Relaxed structures: W2C

A uniaxial stress strained W2C along [001]. Positive strain is tensile. The atoms and the rest of the lattice relaxed, so that the only stress is the imposed one.

W2C (Pbcn), +2.4% uniaxial strain along [001], relaxed in PBEsol (GPAW):
{"group": "Pbcn", "cell": {"a": 4.667, "b": 6.021, "c": 5.306}, "sites": [["C", "4c", 0, 0.3781, 0.25], ["W", "8d", 0.2437, 0.1224, 0.0798]]}

W2C (Pbcn), +2.4% uniaxial strain along [001], other dimensions held, relaxed in PBEsol (GPAW):
{"group": "Pbcn", "cell": {"a": 4.714, "b": 6.042, "c": 5.306}, "sites": [["C", "4c", 0, 0.3779, 0.25], ["W", "8d", 0.2444, 0.1227, 0.08]]}
